Computed properties of Hf3AlC2 (P63/mmc)

This crystal was modelled from Ta3AlC2 (P63/mmc) by replacing Ta by Hf.

How was it computed?
The geometry is from r2SCAN (VASP, 520 eV cutoff) under symmetry constraints. Values from PBEsol (VASP) and the machine-learned potential MACE-MPA-0 follow a separate relaxation.

Computing times, on virtual CPUs of a shared Intel Xeon server
Method | k-points | One run
r2SCAN (VASP) | 12×12×2 | not given
r2SCAN (GPAW) | 12×12×2 | 3.6 min on 8 CPUs
PBEsol (VASP) | 12×12×2 | not given
rSCAN (VASP) | 12×12×2 | not given
MACE-MPA-0 | n/a | under 1 s on 1 CPU
One run is the wall time to compute the 12-atom cell from scratch, at fixed geometry with those k-points, plus any analysis of its bands, orbitals and charges, which differs between methods.

The formation energy's elemental references include diamond-cubic C. The density of states is a broadened average over interpolated bands, and can be 20% or more from the value at the Fermi level itself.

Where are the atoms?
data_Hf3AlC2
_symmetry_space_group_name_H-M 'P63/mmc'
_symmetry_Int_Tables_number 194
_cell_length_a 3.277
_cell_length_b 3.277
_cell_length_c 19.597
_cell_angle_alpha 90
_cell_angle_beta 90
_cell_angle_gamma 120
loop_
_atom_site_label
_atom_site_fract_x
_atom_site_fract_y
_atom_site_fract_z
C1 0.6667 0.3333 0.0705
Al1 0 0 0.25
Hf1 0.3333 0.6667 0.1306
Hf2 0 0 0

What does the calculation predict?
Formation energy (eV/atom): r2SCAN gives −0.962, PBEsol gives −0.866, MACE-MPA-0 gives −0.849
Volume per atom (Å³): r2SCAN gives 15.19, PBEsol gives 14.97, MACE-MPA-0 gives 15.28
Bulk modulus (GPa): MACE-MPA-0 gives 176
Density of states within 0.4 eV of E_F (states/eV per atom): r2SCAN gives 0.22, PBEsol gives 0.25

It has no band gap in r2SCAN, and the states at the Fermi level are mainly Hf d.

What is known of its stability?
At 0 K, MACE-MPA-0 finds no imaginary vibration in a supercell of 48 atoms.